Relaxed structures: Sn4S2SeTe

In Sn4S2SeTe, every Sn atom was replaced by Mg, Ge or Cd. Each began in the structure of Sn4S2SeTe, and the atoms and the lattice relaxed within its symmetry.

Sn4S2SeTe (C2/m), relaxed in optPBE-vdW (VASP):
{"group": "C2/m", "cell": {"a": 14.277, "b": 4.303, "c": 7.433, "beta": 99.79}, "sites": [["S", "4i", 0.2427, 0, 0.7457], ["Se", "2a", 0, 0, 0], ["Sn", "4i", 0.1301, 0.5, 0.8859], ["Sn", "4i", 0.1377, 0, 0.3706], ["Te", "2d", 0, 0.5, 0.5]]}

Sn4S2SeTe (C2/m), relaxed in HSE06 (our DFT code):
{"group": "C2/m", "cell": {"a": 14.1, "b": 4.243, "c": 7.313, "beta": 99.5}, "sites": [["S", "4i", 0.2405, 0, 0.741], ["Se", "2a", 0, 0, 0], ["Sn", "4i", 0.1288, 0.5, 0.8844], ["Sn", "4i", 0.1389, 0, 0.3724], ["Te", "2d", 0, 0.5, 0.5]]}

Sn4S2SeTe (C2/m), relaxed in LC-ωPBE (our DFT code):
{"group": "C2/m", "cell": {"a": 14.524, "b": 4.192, "c": 7.333, "beta": 95.67}, "sites": [["S", "4i", 0.2254, 0, 0.7064], ["Se", "2a", 0, 0, 0], ["Sn", "4i", 0.1134, 0.5, 0.8641], ["Sn", "4i", 0.1485, 0, 0.3757], ["Te", "2d", 0, 0.5, 0.5]]}

Mg4S2SeTe (C2/m), relaxed in PBEsol (our DFT code):
{"group": "C2/m", "cell": {"a": 12.751, "b": 3.845, "c": 6.678, "beta": 100.05}, "sites": [["Mg", "4i", 0.1301, 0.5, 0.8911], ["Mg", "4i", 0.1378, 0, 0.3631], ["S", "4i", 0.2492, 0, 0.7548], ["Se", "2a", 0, 0, 0], ["Te", "2d", 0, 0.5, 0.5]]}

Mg4S2SeTe (C2/m), relaxed in HSE06 (our DFT code):
{"group": "C2/m", "cell": {"a": 12.792, "b": 3.854, "c": 6.702, "beta": 100.03}, "sites": [["Mg", "4i", 0.13, 0.5, 0.891], ["Mg", "4i", 0.1375, 0, 0.3623], ["S", "4i", 0.25, 0.5, 0.2446], ["Se", "2a", 0, 0, 0], ["Te", "2d", 0, 0.5, 0.5]]}

Mg4S2SeTe (C2/m), relaxed in LDA (CP2K):
{"group": "C2/m", "cell": {"a": 12.73, "b": 3.841, "c": 6.677, "beta": 100.05}, "sites": [["Mg", "4i", 0.1302, 0.5, 0.8893], ["Mg", "4i", 0.1368, 0, 0.3623], ["S", "4i", 0.2496, 0, 0.7552], ["Se", "2a", 0, 0, 0], ["Te", "2d", 0, 0.5, 0.5]]}

Ge4S2SeTe (C2/m), unstable to distortion according to a learned potential, relaxed in HSE06 (our DFT code):
{"group": "C2/m", "cell": {"a": 13.148, "b": 3.961, "c": 6.838, "beta": 99.6}, "sites": [["Ge", "4i", 0.1283, 0.5, 0.8831], ["Ge", "4i", 0.1395, 0, 0.3758], ["S", "4i", 0.2421, 0, 0.7419], ["Se", "2a", 0, 0, 0], ["Te", "2d", 0, 0.5, 0.5]]}

Ge4S2SeTe (C2/m), unstable to distortion according to a learned potential, relaxed in LC-ωPBE (our DFT code):
{"group": "C2/m", "cell": {"a": 13.485, "b": 3.942, "c": 6.895, "beta": 96.66}, "sites": [["Ge", "4i", 0.1119, 0.5, 0.8639], ["Ge", "4i", 0.1493, 0, 0.3893], ["S", "4i", 0.2308, 0, 0.714], ["Se", "2a", 0, 0, 0], ["Te", "2d", 0, 0.5, 0.5]]}

Ge4S2SeTe (C2/m), unstable to distortion according to a learned potential, relaxed in LDA (CP2K):
{"group": "C2/m", "cell": {"a": 12.861, "b": 3.899, "c": 6.735, "beta": 99.92}, "sites": [["Ge", "4i", 0.1315, 0.5, 0.8871], ["Ge", "4i", 0.1375, 0, 0.3696], ["S", "4i", 0.2445, 0, 0.7494], ["Se", "2a", 0, 0, 0], ["Te", "2d", 0, 0.5, 0.5]]}

Cd4S2SeTe (C2/m), unstable to distortion according to a learned potential, relaxed in r2SCAN (our DFT code):
{"group": "C2/m", "cell": {"a": 13.335, "b": 3.993, "c": 6.993, "beta": 100.11}, "sites": [["Cd", "4i", 0.1292, 0.5, 0.89], ["Cd", "4i", 0.1373, 0, 0.3617], ["S", "4i", 0.2491, 0.5, 0.2434], ["Se", "2a", 0, 0, 0], ["Te", "2d", 0, 0.5, 0.5]]}

Cd4S2SeTe (C2/m), unstable to distortion according to a learned potential, relaxed in optPBE-vdW (VASP):
{"group": "C2/m", "cell": {"a": 13.585, "b": 4.023, "c": 7.105, "beta": 100.25}, "sites": [["Cd", "4i", 0.1294, 0.5, 0.8907], ["Cd", "4i", 0.1381, 0, 0.3605], ["S", "4i", 0.2495, 0.5, 0.2436], ["Se", "2a", 0, 0, 0], ["Te", "2d", 0, 0.5, 0.5]]}

Cd4S2SeTe (C2/m), unstable to distortion according to a learned potential, relaxed in HSE06 (our DFT code):
{"group": "C2/m", "cell": {"a": 13.314, "b": 4.008, "c": 6.979, "beta": 100.12}, "sites": [["Cd", "4i", 0.1289, 0.5, 0.8902], ["Cd", "4i", 0.1368, 0, 0.3618], ["S", "4i", 0.2483, 0.5, 0.2429], ["Se", "2a", 0, 0, 0], ["Te", "2d", 0, 0.5, 0.5]]}

Cd4S2SeTe (C2/m), unstable to distortion according to a learned potential, relaxed in LDA (CP2K):
{"group": "C2/m", "cell": {"a": 13.194, "b": 3.91, "c": 6.891, "beta": 100.31}, "sites": [["Cd", "4i", 0.1291, 0.5, 0.8905], ["Cd", "4i", 0.1383, 0, 0.3621], ["S", "4i", 0.2495, 0, 0.7557], ["Se", "2a", 0, 0, 0], ["Te", "2d", 0, 0.5, 0.5]]}

Ge4S2SeTe (C2/m), held on the lattice of Sn4S2SeTe, relaxed in r2SCAN (our DFT code):
{"group": "C2/m", "cell": {"a": 14.084, "b": 4.25, "c": 7.316, "beta": 99.54}, "sites": [["Ge", "4i", 0.0987, 0.5, 0.8596], ["Ge", "4i", 0.1564, 0, 0.397], ["S", "4i", 0.2433, 0, 0.7072], ["Se", "2a", 0, 0, 0], ["Te", "2d", 0, 0.5, 0.5]]}

Ge4S2SeTe (C2/m), held on the lattice of Sn4S2SeTe, relaxed in PBEsol (our DFT code):
{"group": "C2/m", "cell": {"a": 13.893, "b": 4.2, "c": 7.234, "beta": 99.7}, "sites": [["Ge", "4i", 0.1094, 0.5, 0.8657], ["Ge", "4i", 0.1508, 0, 0.3934], ["S", "4i", 0.2402, 0, 0.7168], ["Se", "2a", 0, 0, 0], ["Te", "2d", 0, 0.5, 0.5]]}

Ge4S2SeTe (C2/m), held on the lattice of Sn4S2SeTe, relaxed in HSE06 (our DFT code):
{"group": "C2/m", "cell": {"a": 14.08, "b": 4.243, "c": 7.311, "beta": 99.55}, "sites": [["Ge", "4i", 0.0999, 0.5, 0.8588], ["Ge", "4i", 0.156, 0, 0.3965], ["S", "4i", 0.2415, 0, 0.7077], ["Se", "2a", 0, 0, 0], ["Te", "2d", 0, 0.5, 0.5]]}

Ge4S2SeTe (C2/m), held on the lattice of Sn4S2SeTe, relaxed in LDA (CP2K):
{"group": "C2/m", "cell": {"a": 13.782, "b": 4.169, "c": 7.187, "beta": 99.77}, "sites": [["Ge", "4i", 0.1133, 0.5, 0.8687], ["Ge", "4i", 0.1486, 0, 0.3913], ["S", "4i", 0.2391, 0, 0.7186], ["Se", "2a", 0, 0, 0], ["Te", "2d", 0, 0.5, 0.5]]}
